Relaxed structures: Si2CGe

Films of Si2CGe with (100) faces were cut to different thicknesses. Each has the bulk's composition, and bare surfaces. Indices refer to the conventional cell of the ordered crystal (Pmn21). The in-plane lattice was held at the bulk's, and all atoms relaxed.

Si2CGe (Pmn21), relaxed in PBE (GPAW):
{"group": "Pmn2_1", "cell": {"a": 3.442, "b": 7.19, "c": 4.916}, "sites": [["C", "2a", 0, 0.5934, 0.9951], ["Ge", "2a", 0, 0.1365, 0.9897], ["Si", "2a", 0, 0.4089, 0.7076], ["Si", "2a", 0, 0.8281, 0.8076]]}

The (100) surface of Si2CGe (Pmn21), 3.4 Å film, relaxed in PBE (GPAW):
8
Lattice="7.1902 0 0 0 4.9158 0 0 0 14.7209" pbc="T T F"
Ge 0.82 4.693 5.837
C 4.457 4.694 7.002
Si 2.804 3.904 7.089
Si 6.106 3.914 7.264
Si 1.085 1.456 7.457
Si 4.386 1.446 7.631
C 2.733 2.237 7.719
Ge 6.37 2.235 8.884

The (100) surface of Si2CGe (Pmn21), 5.2 Å film, relaxed in PBE (GPAW):
12
Lattice="7.1902 0 0 0 4.9158 0 0 0 16.4417" pbc="T T F"
Ge 0.947 0.164 5.849
C 4.298 4.703 6.723
Si 2.76 3.715 6.848
Si 6.037 4.146 6.81
Si 4.272 0.946 8.221
Si 1.34 1.057 8.221
Ge 6.374 2.198 8.221
C 2.832 2.296 8.221
Si 2.76 3.715 9.594
Si 6.037 4.146 9.631
C 4.298 4.703 9.718
Ge 0.947 0.164 10.592

The (100) surface of Si2CGe (Pmn21), 6.9 Å film, relaxed in PBE (GPAW):
16
Lattice="7.1902 0 0 0 4.9158 0 0 0 18.1626" pbc="T T F"
Ge 0.995 0.189 5.923
Si 5.995 4.181 6.765
C 4.265 4.717 6.794
Si 2.76 3.705 6.962
Ge 6.292 2.249 8.043
Si 4.263 0.996 8.196
Si 1.281 1.267 8.184
C 2.863 2.359 8.291
C 4.327 4.817 9.872
Si 2.927 3.454 9.966
Si 5.909 3.725 9.979
Ge 0.898 4.707 10.12
Si 4.43 1.247 11.201
Si 1.195 1.723 11.398
C 2.925 2.259 11.368
Ge 6.195 2.647 12.239

The (100) surface of Si2CGe (Pmn21), 8.6 Å film, relaxed in PBE (GPAW):
20
Lattice="7.1902 0 0 0 4.9158 0 0 0 19.8834" pbc="T T F"
Ge 1.011 0.136 5.834
Si 6.001 4.225 6.803
C 4.274 4.769 6.819
Si 2.788 3.746 6.981
Si 1.293 1.287 8.037
Ge 6.293 2.271 8.08
Si 4.265 0.99 8.279
C 2.876 2.359 8.306
Si 2.878 3.417 9.942
Si 5.956 3.878 9.942
Ge 0.957 4.838 9.942
C 4.27 4.838 9.942
Si 4.265 0.99 11.604
C 2.876 2.359 11.577
Si 1.293 1.287 11.847
Ge 6.293 2.271 11.803
Si 2.788 3.746 12.902
Si 6.001 4.225 13.08
C 4.274 4.769 13.065
Ge 1.011 0.136 14.049
